Relaxed structures: NbMo2O6

Biaxial strain was applied to NbMo2O6 in the (100) plane. Positive strain is tensile. The atoms and the rest of the lattice relaxed, so that the only stress is the imposed one.

NbMo2O6 (P42/mnm), unstable to distortion according to a learned potential, relaxed in PBEsol (VASP):
{"group": "P4_2/mnm", "cell": {"a": 4.894, "c": 8.412}, "sites": [["Mo", "4e", 0, 0, 0.3491], ["Nb", "2a", 0, 0, 0], ["O", "4f", 0.2191, 0.7809, 0.5], ["O", "8j", 0.2068, 0.7932, 0.169]]}

NbMo2O6 (P42/mnm), -3% biaxial strain in the (100) plane, relaxed in r2SCAN (VASP):
{"group": "Pnnm", "cell": {"a": 4.755, "b": 5.068, "c": 8.283}, "sites": [["Mo", "4e", 0, 0, 0.3512], ["Nb", "2a", 0, 0, 0], ["O", "4g", 0.2375, 0.7933, 0.5], ["O", "8h", 0.2213, 0.8066, 0.1684]]}

NbMo2O6 (P42/mnm), -3% biaxial strain in the (100) plane, relaxed in PBEsol (VASP):
{"group": "Pnnm", "cell": {"a": 4.747, "b": 5.062, "c": 8.158}, "sites": [["Mo", "4e", 0, 0, 0.3443], ["Nb", "2a", 0, 0, 0], ["O", "4g", 0.2333, 0.7937, 0.5], ["O", "8h", 0.2255, 0.7999, 0.1691]]}

NbMo2O6 (P42/mnm), -1.5% biaxial strain in the (100) plane, relaxed in r2SCAN (VASP):
{"group": "Pnnm", "cell": {"a": 4.829, "b": 4.989, "c": 8.411}, "sites": [["Mo", "4e", 0, 0, 0.3527], ["Nb", "2a", 0, 0, 0], ["O", "4g", 0.2288, 0.7865, 0.5], ["O", "8h", 0.2116, 0.8023, 0.1683]]}

NbMo2O6 (P42/mnm), -1.5% biaxial strain in the (100) plane, relaxed in PBEsol (VASP):
{"group": "Pnnm", "cell": {"a": 4.821, "b": 4.98, "c": 8.284}, "sites": [["Mo", "4e", 0, 0, 0.3461], ["Nb", "2a", 0, 0, 0], ["O", "4g", 0.2256, 0.7873, 0.5], ["O", "8h", 0.2162, 0.7962, 0.1692]]}

NbMo2O6 (P42/mnm), +1.5% biaxial strain in the (100) plane, relaxed in r2SCAN (VASP):
{"group": "Pnnm", "cell": {"a": 4.811, "b": 4.976, "c": 8.667}, "sites": [["Mo", "4e", 0, 0, 0.3546], ["Nb", "2a", 0, 0, 0], ["O", "4g", 0.226, 0.786, 0.5], ["O", "8h", 0.2069, 0.8044, 0.1682]]}

NbMo2O6 (P42/mnm), +1.5% biaxial strain in the (100) plane, relaxed in PBEsol (VASP):
{"group": "Pnnm", "cell": {"a": 4.801, "b": 4.968, "c": 8.536}, "sites": [["Mo", "4e", 0, 0, 0.3508], ["Nb", "2a", 0, 0, 0], ["O", "4g", 0.2244, 0.7865, 0.5], ["O", "8h", 0.2099, 0.8008, 0.1689]]}

NbMo2O6 (P42/mnm), +3% biaxial strain in the (100) plane, relaxed in r2SCAN (VASP):
{"group": "Pnnm", "cell": {"a": 4.719, "b": 5.049, "c": 8.795}, "sites": [["Mo", "4e", 0, 0, 0.3552], ["Nb", "2a", 0, 0, 0], ["O", "4g", 0.23, 0.7904, 0.5], ["O", "8h", 0.2101, 0.8096, 0.168]]}

NbMo2O6 (P42/mnm), +3% biaxial strain in the (100) plane, relaxed in PBEsol (VASP):
{"group": "Pnnm", "cell": {"a": 4.705, "b": 5.041, "c": 8.662}, "sites": [["Mo", "4e", 0, 0, 0.3522], ["Nb", "2a", 0, 0, 0], ["O", "4g", 0.229, 0.791, 0.5], ["O", "8h", 0.2125, 0.8071, 0.1687]]}

NbMo2O6 (P42/mnm), +3% biaxial strain in the (100) plane, other dimensions held, relaxed in r2SCAN (VASP):
{"group": "Pnnm", "cell": {"a": 4.902, "b": 5.049, "c": 8.795}, "sites": [["Mo", "4e", 0, 0, 0.3562], ["Nb", "2a", 0, 0, 0], ["O", "4g", 0.2215, 0.7837, 0.5], ["O", "8h", 0.2021, 0.8039, 0.1665]]}

NbMo2O6 (P42/mnm), +3% biaxial strain in the (100) plane, other dimensions held, relaxed in PBEsol (VASP):
{"group": "Pnnm", "cell": {"a": 4.894, "b": 5.041, "c": 8.662}, "sites": [["Mo", "4e", 0, 0, 0.353], ["Nb", "2a", 0, 0, 0], ["O", "4g", 0.2205, 0.7842, 0.5], ["O", "8h", 0.2045, 0.8011, 0.1672]]}
